Relaxed structures: SrPdGa2

Films of SrPdGa2 with (11-20) faces were cut to different thicknesses. Each has the bulk's composition, and bare surfaces. Indices refer to the conventional cell of the ordered crystal (R-3m). The in-plane lattice was held at the bulk's, and all atoms relaxed.

The (11-20) surface of SrPdGa2 (R-3m), 4.3 Å film, relaxed in r2SCAN (VASP):
8
Lattice="7.4823 -0.0329 0 -2.4488 5.5901 0 0 0 15.1507" pbc="T T F"
Ga 4.894 0.599 6.461
Pd -1.224 2.795 6.509
Sr 2.517 2.779 6.547
Ga 0.139 4.958 6.461
Sr 0 0 8.604
Pd 3.741 -0.016 8.642
Ga 5.105 2.147 8.689
Ga -0.071 3.411 8.689

The (11-20) surface of SrPdGa2 (R-3m), 4.3 Å film, relaxed in PBEsol (GPAW):
8
Lattice="7.4105 -0.0044 0 -2.4042 5.5315 0 0 0 15.1507" pbc="T T F"
Ga 4.882 0.614 6.422
Ga 0.124 4.913 6.422
Pd -1.202 2.766 6.556
Sr 2.503 2.764 6.575
Sr 0 0 8.576
Pd 3.705 -0.002 8.594
Ga 5.032 2.145 8.728
Ga -0.025 3.382 8.728

The (11-20) surface of SrPdGa2 (R-3m), 6.5 Å film, relaxed in r2SCAN (VASP):
12
Lattice="7.4823 -0.0329 0 -2.4488 5.5901 0 0 0 17.3014" pbc="T T F"
Sr 2.517 2.779 6.294
Ga 4.919 0.63 6.411
Ga 0.115 4.928 6.411
Pd -1.224 2.795 6.679
Sr 0 0 8.651
Pd 3.741 -0.016 8.651
Ga 4.829 2.255 8.651
Ga 0.205 3.302 8.651
Pd -1.224 2.795 10.623
Ga 4.919 0.63 10.891
Ga 0.115 4.928 10.891
Sr 2.517 2.779 11.007

The (11-20) surface of SrPdGa2 (R-3m), 6.5 Å film, relaxed in PBEsol (GPAW):
12
Lattice="7.4105 -0.0044 0 -2.4042 5.5315 0 0 0 17.3014" pbc="T T F"
Sr 2.503 2.764 6.334
Ga 4.905 0.628 6.416
Ga 0.101 4.899 6.416
Pd -1.202 2.766 6.688
Sr 0 0 8.651
Pd 3.705 -0.002 8.651
Ga 4.756 2.287 8.651
Ga 0.25 3.24 8.651
Pd -1.202 2.766 10.613
Ga 4.905 0.628 10.886
Ga 0.101 4.899 10.886
Sr 2.503 2.764 10.967

The (11-20) surface of SrPdGa2 (R-3m), 8.6 Å film, relaxed in r2SCAN (VASP):
16
Lattice="7.4823 -0.0329 0 -2.4488 5.5901 0 0 0 19.4521" pbc="T T F"
Sr 2.517 2.779 6.244
Ga 4.857 0.592 6.498
Ga 0.176 4.965 6.498
Pd -1.224 2.795 6.605
Sr 0 0 8.512
Ga 4.834 2.277 8.588
Ga 0.199 3.28 8.588
Pd 3.741 -0.016 8.848
Pd -1.224 2.795 10.604
Ga 5.165 0.468 10.864
Sr 2.517 2.779 10.94
Ga -0.131 5.089 10.864
Pd 3.741 -0.016 12.847
Ga 5.142 2.153 12.954
Ga -0.108 3.404 12.954
Sr 0 0 13.208

The (11-20) surface of SrPdGa2 (R-3m), 8.6 Å film, relaxed in PBEsol (GPAW):
16
Lattice="7.4105 -0.0044 0 -2.4042 5.5315 0 0 0 19.4521" pbc="T T F"
Sr 2.503 2.764 6.289
Ga 4.846 0.609 6.484
Ga 0.161 4.918 6.484
Pd -1.202 2.766 6.643
Sr 0 0 8.507
Ga 4.778 2.293 8.624
Ga 0.228 3.234 8.624
Pd 3.705 -0.002 8.814
Pd -1.202 2.766 10.638
Ga 5.136 0.466 10.828
Ga -0.13 5.061 10.828
Sr 2.503 2.764 10.945
Pd 3.705 -0.002 12.809
Ga 5.068 2.15 12.968
Ga -0.062 3.377 12.968
Sr 0 0 13.163
